Relaxed structures: Al4P3As

One point defect at a time was put into Al4P3As: Al vacancy (next to 4 P); As-on-P antisite (site 1 of 2); As vacancy. The perfect cell has 32 atoms. Its lattice was held, and the atoms relaxed.

Al4P3As (Pmm2), relaxed in HSE06 (our DFT code):
{"group": "Pmm2", "cell": {"a": 3.909, "b": 7.818, "c": 5.523}, "sites": [["Al", "1a", 0, 0, 0.9876], ["Al", "1b", 0, 0.5, 0.0038], ["Al", "2h", 0.5, 0.2564, 0.5042], ["As", "1c", 0.5, 0, 0.2504], ["P", "1d", 0.5, 0.5, 0.2497], ["P", "2g", 0, 0.2538, 0.75]]}

Al4P3As (Pmm2), relaxed in SG4 (VASP):
{"group": "Pmm2", "cell": {"a": 3.896, "b": 7.794, "c": 5.495}, "sites": [["Al", "1a", 0, 0, 0.9865], ["Al", "1b", 0, 0.5, 0.0041], ["Al", "2h", 0.5, 0.2569, 0.5046], ["As", "1c", 0.5, 0, 0.2507], ["P", "1d", 0.5, 0.5, 0.2494], ["P", "2g", 0, 0.2541, 0.7501]]}

A neutral Al vacancy (next to 4 P) in Al4P3As (Pmm2), 32-atom cell, spin-polarized, relaxed in HSE06 (our DFT code):
{"group": "Fmm2", "cell": {"a": 15.635, "b": 15.635, "c": 11.047}, "sites": [["Al", "4a", 0, 0, 0.7474], ["Al", "8b", 0.25, 0.25, 0.2561], ["Al", "8c", 0, 0.2495, 0.7545], ["Al", "8d", 0.2486, 0, 0.2488], ["Al", "16e", 0.1236, 0.1214, 0.9987], ["Al", "16e", 0.1264, 0.1207, 0.4972], ["As", "16e", 0.125, 0.2497, 0.6238], ["P", "8c", 0, 0.1229, 0.874], ["P", "8c", 0, 0.1275, 0.3794], ["P", "8d", 0.125, 0, 0.1247], ["P", "8d", 0.1258, 0, 0.6254], ["P", "16e", 0.249, 0.123, 0.875]]}

A neutral Al vacancy (next to 4 P) in Al4P3As (Pmm2), 32-atom cell, spin-polarized, relaxed in PBEsol (our DFT code) (doubtful):
{"group": "Fmm2", "cell": {"a": 15.622, "b": 15.625, "c": 11.024}, "sites": [["Al", "4a", 0, 0, 0.7473], ["Al", "8b", 0.25, 0.25, 0.2566], ["Al", "8c", 0, 0.2486, 0.2574], ["Al", "8d", 0.2473, 0, 0.2465], ["Al", "16e", 0.1238, 0.1192, 0.0008], ["Al", "16e", 0.1244, 0.1203, 0.4949], ["As", "16e", 0.1245, 0.2499, 0.6232], ["P", "8c", 0, 0.1211, 0.3724], ["P", "8c", 0, 0.1229, 0.875], ["P", "8d", 0.1197, 0, 0.1315], ["P", "8d", 0.1257, 0, 0.6249], ["P", "16e", 0.2492, 0.1226, 0.8751]]}

A neutral Al vacancy (next to 4 P) in Al4P3As (Pmm2), 32-atom cell, spin-polarized, relaxed in r2SCAN (our DFT code):
{"group": "Fmm2", "cell": {"a": 15.641, "b": 15.641, "c": 11.047}, "sites": [["Al", "4a", 0, 0, 0.7476], ["Al", "8b", 0.25, 0.25, 0.2558], ["Al", "8c", 0, 0.2499, 0.7547], ["Al", "8d", 0.2486, 0, 0.2489], ["Al", "16e", 0.1237, 0.1215, 0.9987], ["Al", "16e", 0.1261, 0.1208, 0.4972], ["As", "16e", 0.1249, 0.2498, 0.624], ["P", "8c", 0, 0.1231, 0.874], ["P", "8c", 0, 0.1272, 0.3793], ["P", "8d", 0.1256, 0, 0.1241], ["P", "8d", 0.1257, 0, 0.6255], ["P", "16e", 0.2492, 0.1232, 0.875]]}

A neutral As-on-P antisite (site 1 of 2) in Al4P3As (Pmm2), 32-atom cell, relaxed in HSE06 (our DFT code):
32
Lattice="7.8176 0 5.5234 -7.8176 0 5.5234 0 -7.8177 5.5234" pbc="T T T"
As -1.963 -0.006 1.393
As 1.963 -0.006 1.393
As 0 -5.835 4.143
P 0 -1.97 4.142
Al -3.911 -0.004 5.449
Al 3.911 -0.004 5.449
Al -3.906 -3.904 5.539
Al 3.906 -3.904 5.539
Al 0 -3.86 5.578
P -5.856 -3.9 6.893
P -1.962 -3.902 6.913
P 1.962 -3.902 6.913
P 5.856 -3.9 6.893
As -1.961 -0.008 6.896
As 1.961 -0.008 6.896
Al -5.813 -5.813 8.274
Al -1.946 -5.813 8.309
Al 1.946 -5.813 8.309
Al 5.813 -5.813 8.274
Al -5.859 -2.007 8.314
Al -1.959 -2.002 8.314
Al 1.959 -2.002 8.314
Al 5.859 -2.007 8.314
P -3.893 -5.833 9.667
P 0 -5.834 9.666
P 3.893 -5.833 9.667
P -3.909 -1.984 9.666
P 0 -2.001 9.665
P 3.909 -1.984 9.666
Al 0 -7.81 10.977
Al 0 -0.051 11.013
Al 0 -3.918 11.068

A neutral As-on-P antisite (site 1 of 2) in Al4P3As (Pmm2), 32-atom cell, relaxed in PBEsol (our DFT code):
32
Lattice="7.8112 0 5.5121 -7.8112 0 5.5121 0 -7.8123 5.5121" pbc="T T T"
As -1.962 -0.006 1.392
As 1.962 -0.006 1.392
As 0 -5.83 4.134
P 0 -1.969 4.133
Al -3.908 -0.004 5.437
Al 3.908 -0.004 5.437
Al -3.902 -3.901 5.528
Al 3.902 -3.901 5.528
Al 0 -3.857 5.568
P -1.961 -3.899 6.898
P 1.961 -3.899 6.898
As -1.959 -0.008 6.883
As 1.959 -0.008 6.883
Al -5.808 -5.808 8.257
Al -1.945 -5.808 8.292
Al 1.945 -5.808 8.292
Al 5.808 -5.808 8.257
Al -5.854 -2.006 8.297
Al -1.957 -2.001 8.297
Al 1.957 -2.001 8.297
Al 5.854 -2.006 8.297
P -3.889 -5.828 9.648
P 0 -5.829 9.646
P 3.889 -5.828 9.648
P -3.906 -1.983 9.646
P 0 -2.001 9.645
P 3.906 -1.983 9.646
Al 0 -7.805 10.954
Al 0 -3.915 11.046
Al 0 -0.052 10.99
P -1.96 -3.897 12.389
P 1.96 -3.897 12.389

A neutral As-on-P antisite (site 1 of 2) in Al4P3As (Pmm2), 32-atom cell, relaxed in r2SCAN (our DFT code):
32
Lattice="7.8203 0 5.5233 -7.8203 0 5.5233 0 -7.8204 5.5233" pbc="T T T"
As -1.964 -0.006 1.393
As 1.964 -0.006 1.393
As 0 -5.838 4.143
P 0 -1.97 4.142
Al -3.907 -3.906 5.538
Al 3.907 -3.906 5.538
Al -3.913 -0.003 5.452
Al 3.913 -0.003 5.452
Al 0 -3.863 5.576
P -5.858 -3.902 6.893
P -1.962 -3.903 6.912
P 1.962 -3.903 6.912
P 5.858 -3.902 6.893
As -1.961 -0.008 6.897
As 1.961 -0.008 6.897
Al -5.817 -5.817 8.274
Al -1.947 -5.817 8.308
Al 1.947 -5.817 8.308
Al 5.817 -5.817 8.274
Al -5.861 -2.006 8.312
Al -1.959 -2.001 8.313
Al 1.959 -2.001 8.313
Al 5.861 -2.006 8.312
P -3.895 -5.837 9.667
P 0 -5.837 9.666
P 3.895 -5.837 9.667
P -3.91 -1.983 9.666
P 0 -2 9.665
P 3.91 -1.983 9.666
Al 0 -7.814 10.98
Al 0 -0.049 11.014
Al 0 -3.918 11.066

A neutral As-on-P antisite (site 1 of 2) in Al4P3As (Pmm2), 32-atom cell, relaxed in SG4 (VASP):
32
Lattice="7.7925 0 5.4951 -7.7925 0 5.4951 0 -7.7937 5.4951" pbc="T T T"
As -1.959 -0.006 1.389
As 1.959 -0.006 1.389
As 0 -5.814 4.122
P 0 -1.965 4.12
Al -3.899 -0.004 5.415
Al 3.899 -0.004 5.415
Al -3.893 -3.892 5.512
Al 3.893 -3.892 5.512
Al 0 -3.844 5.554
P -1.957 -3.89 6.876
P 1.957 -3.89 6.876
As -1.954 -0.009 6.862
As 1.954 -0.009 6.862
Al -5.791 -5.791 8.231
Al 5.791 -5.791 8.231
Al -1.939 -5.791 8.268
Al 1.939 -5.791 8.268
Al -5.84 -2.005 8.273
Al -1.953 -1.999 8.274
Al 1.953 -1.999 8.274
Al 5.84 -2.005 8.273
P -3.879 -5.812 9.618
P 0 -5.814 9.617
P 3.879 -5.812 9.618
P -3.897 -1.98 9.617
P 0 -2 9.615
P 3.897 -1.98 9.617
Al 0 -7.786 10.915
Al 0 -3.907 11.013
Al 0 -0.055 10.954
P -1.955 -3.887 12.35
P 1.955 -3.887 12.35

A neutral As vacancy in Al4P3As (Pmm2), 32-atom cell, spin-polarized, relaxed in HSE06 (our DFT code):
{"group": "Fmm2", "cell": {"a": 15.635, "b": 15.635, "c": 11.047}, "sites": [["Al", "8c", 0, 0.1159, 0.1159], ["Al", "8c", 0, 0.1338, 0.6268], ["Al", "8d", 0.0961, 0, 0.3842], ["Al", "8d", 0.1319, 0, 0.8757], ["Al", "16e", 0.1248, 0.2472, 0.3738], ["Al", "16e", 0.2485, 0.1261, 0.1237], ["As", "4a", 0, 0, 0.7499], ["As", "8d", 0.2332, 0, 0.2547], ["P", "8b", 0.25, 0.25, 0.2494], ["P", "8c", 0, 0.2387, 0.2496], ["P", "16e", 0.1239, 0.126, 0.5034], ["P", "16e", 0.1257, 0.1259, 0.9961]]}

A neutral As vacancy in Al4P3As (Pmm2), 32-atom cell, spin-polarized, relaxed in PBEsol (our DFT code):
{"group": "Fmm2", "cell": {"a": 15.622, "b": 15.625, "c": 11.024}, "sites": [["Al", "8c", 0, 0.1114, 0.1185], ["Al", "8c", 0, 0.1345, 0.6271], ["Al", "8d", 0.0963, 0, 0.3833], ["Al", "8d", 0.1321, 0, 0.8756], ["Al", "16e", 0.1244, 0.2473, 0.3737], ["Al", "16e", 0.2482, 0.1261, 0.1234], ["As", "4a", 0, 0, 0.7495], ["As", "8d", 0.2329, 0, 0.2546], ["P", "8b", 0.25, 0.25, 0.2495], ["P", "8c", 0, 0.2372, 0.2488], ["P", "16e", 0.1239, 0.1258, 0.5032], ["P", "16e", 0.1251, 0.1258, 0.9963]]}

A neutral As vacancy in Al4P3As (Pmm2), 32-atom cell, spin-polarized, relaxed in r2SCAN (our DFT code):
{"group": "Fmm2", "cell": {"a": 15.641, "b": 15.641, "c": 11.047}, "sites": [["Al", "8c", 0, 0.1159, 0.1167], ["Al", "8c", 0, 0.1335, 0.6268], ["Al", "8d", 0.0972, 0, 0.3836], ["Al", "8d", 0.1316, 0, 0.8758], ["Al", "16e", 0.1248, 0.2474, 0.3738], ["Al", "16e", 0.2486, 0.1261, 0.1236], ["As", "4a", 0, 0, 0.7499], ["As", "8d", 0.2341, 0, 0.2543], ["P", "8b", 0.25, 0.25, 0.2494], ["P", "8c", 0, 0.2392, 0.2496], ["P", "16e", 0.1239, 0.126, 0.5032], ["P", "16e", 0.1256, 0.1258, 0.9964]]}
